Relaxed structures: BiFeO3

Biaxial strain was applied to BiFeO3 in the (0001) plane. Positive strain is tensile. Indices refer to the conventional cell of the ordered crystal (R3c). The atoms and the rest of the lattice relaxed, so that the only stress is the imposed one.

BiFeO3 (R3c), +1.2% biaxial strain in the (0001) plane, spin-polarized, relaxed in PBEsol (Quantum ESPRESSO):
{"group": "R3c", "cell": {"a": 5.61, "c": 13.52}, "sites": [["Bi", "6a", 0, 0, 0.2247], ["Fe", "6a", 0, 0, 0.4966], ["O", "18b", 0.0169, 0.4352, 0.2672]]}

BiFeO3 (R3c), +2.4% biaxial strain in the (0001) plane, spin-polarized, relaxed in PBEsol (Quantum ESPRESSO):
{"group": "R3c", "cell": {"a": 5.677, "c": 13.399}, "sites": [["Bi", "6a", 0, 0, 0.2243], ["Fe", "6a", 0, 0, 0.4958], ["O", "18b", 0.017, 0.4351, 0.2676]]}

BiFeO3 (R3c), +3.6% biaxial strain in the (0001) plane, spin-polarized, relaxed in PBEsol (Quantum ESPRESSO):
{"group": "R3c", "cell": {"a": 5.743, "c": 13.295}, "sites": [["Bi", "6a", 0, 0, 0.2238], ["Fe", "6a", 0, 0, 0.4949], ["O", "18b", 0.0171, 0.4355, 0.2681]]}

BiFeO3 (R3c), +3.6% biaxial strain in the (0001) plane, other dimensions held, spin-polarized, relaxed in PBEsol (Quantum ESPRESSO):
{"group": "R3c", "cell": {"a": 5.743, "c": 13.657}, "sites": [["Bi", "6a", 0, 0, 0.2199], ["Fe", "6a", 0, 0, 0.4954], ["O", "18b", 0.0162, 0.4382, 0.2692]]}
